Relaxed structures: CdSnO2

Hydrostatic pressure was applied to CdSnO2. The atoms and the lattice relaxed at each pressure.

CdSnO2 (P4mm), at 1.5 GPa, relaxed in r2SCAN+rVV10 (VASP):
{"group": "P4mm", "cell": {"a": 3.865, "c": 4.288}, "sites": [["Cd", "1b", 0.5, 0.5, 0.7475], ["O", "2c", 0, 0.5, 0.0095], ["Sn", "1a", 0, 0, 0.2334]]}

CdSnO2 (P4mm), at 1.5 GPa, relaxed in rev-vdW-DF2 (VASP):
{"group": "P4mm", "cell": {"a": 3.947, "c": 4.24}, "sites": [["Cd", "1b", 0.5, 0.5, 0.7557], ["O", "2c", 0, 0.5, 0.0039], ["Sn", "1a", 0, 0, 0.2364]]}

CdSnO2 (P4mm), at 1.5 GPa, relaxed in LDA (CP2K):
{"group": "P4mm", "cell": {"a": 3.849, "c": 4.211}, "sites": [["Cd", "1b", 0.5, 0.5, 0.7475], ["O", "2c", 0, 0.5, 0.0072], ["Sn", "1a", 0, 0, 0.2381]]}

CdSnO2 (P4mm), at 3 GPa, relaxed in r2SCAN+rVV10 (VASP):
{"group": "P4mm", "cell": {"a": 3.852, "c": 4.187}, "sites": [["Cd", "1b", 0.5, 0.5, 0.7396], ["O", "2c", 0, 0.5, 0.0107], ["Sn", "1a", 0, 0, 0.239]]}

CdSnO2 (P4mm), at 3 GPa, relaxed in LDA (CP2K):
{"group": "P4mm", "cell": {"a": 3.836, "c": 4.111}, "sites": [["Cd", "1b", 0.5, 0.5, 0.7397], ["O", "2c", 0, 0.5, 0.0082], ["Sn", "1a", 0, 0, 0.2439]]}

CdSnO2 (P4mm), at 4.5 GPa, relaxed in r2SCAN+rVV10 (VASP):
{"group": "P4mm", "cell": {"a": 3.843, "c": 4.099}, "sites": [["Cd", "1b", 0.5, 0.5, 0.733], ["O", "2c", 0, 0.5, 0.0116], ["Sn", "1a", 0, 0, 0.2438]]}

CdSnO2 (P4mm), at 4.5 GPa, relaxed in rev-vdW-DF2 (VASP):
{"group": "P4mm", "cell": {"a": 3.923, "c": 3.999}, "sites": [["Cd", "1b", 0.5, 0.5, 0.737], ["O", "2c", 0, 0.5, 0.0063], ["Sn", "1a", 0, 0, 0.2504]]}

CdSnO2 (P4mm), at 4.5 GPa, relaxed in LDA (CP2K):
{"group": "P4mm", "cell": {"a": 3.827, "c": 4.022}, "sites": [["Cd", "1b", 0.5, 0.5, 0.7331], ["O", "2c", 0, 0.5, 0.009], ["Sn", "1a", 0, 0, 0.249]]}
